Crystal record: Au5Cu3 (P4/mmm)

The starting structure is a calculated one from the Alexandria database (agm003290556).

We optimised the atoms and lattice with plane-wave r2SCAN in our DFT code, keeping the symmetry. For comparison we relaxed it with PBEsol (our DFT code) and the machine-learned potential PET-OMAD-S.

Computing times, on virtual CPUs of a shared AMD EPYC server
Method | k-points | One run
r2SCAN (our DFT code) | 14×14×3 | 75 s on 1 CPU
PBEsol (our DFT code) | 14×14×3 | 52 s on 1 CPU
r2SCAN+D3(BJ) (VASP) | 14×14×3 | not given
TM (VASP) | 14×14×3 | not given
HSE06 (our DFT code) | 11×11×3 | 31 s on 8 CPUs
PET-OMAD-S | n/a | under 1 s on 1 CPU
One run is the wall time to compute the 8-atom cell from scratch, at fixed geometry with those k-points, plus any analysis of its bands, orbitals and charges, which differs between methods.

The resistivity is only the part that phonons cause in a perfect, ordered crystal, by the Boltzmann equation with harmonic phonons and no thermal expansion. In tests, half of 74 compounds measured 1.1 to 2 times r2SCAN's value, or 1.2 to 2.1 times PBEsol's, in part from their defects. A quarter measured more, carbides often several times as much, and a few about a third less than was computed. Spin-orbit coupling is left out, and can matter with Au: in tests with Ta, W, Re, Ir and Pt, leaving it out put the resistivity 4 to 36% low. The mean over directions is the inverse of the mean conductivity, and is near a polycrystal's value.

data_Au5Cu3
_symmetry_space_group_name_H-M 'P4/mmm'
_symmetry_Int_Tables_number 123
_cell_length_a 2.869
_cell_length_b 2.869
_cell_length_c 14.867
_cell_angle_alpha 90
_cell_angle_beta 90
_cell_angle_gamma 90
loop_
_atom_site_label
_atom_site_fract_x
_atom_site_fract_y
_atom_site_fract_z
Cu1 0 0 0
Cu2 0.5 0.5 0.381
Au1 0 0 0.5
Au2 0 0 0.2635
Au3 0.5 0.5 0.1177

Formation energy (eV/atom): r2SCAN gives −0.051, PBEsol gives −0.048, PET-OMAD-S gives −0.047
Volume per atom (Å³): r2SCAN gives 15.30, PBEsol gives 14.92, PET-OMAD-S gives 14.89
Resistivity from phonons at 300 K (mean over directions), in μΩ cm: r2SCAN gives 3.61, PBEsol gives 3.38
Bulk modulus (GPa): PBEsol gives 171, PET-OMAD-S gives 156

It has no band gap in r2SCAN. It has none in HSE06 either.

At 0 K, r2SCAN finds no imaginary vibration in a supercell of 400 atoms.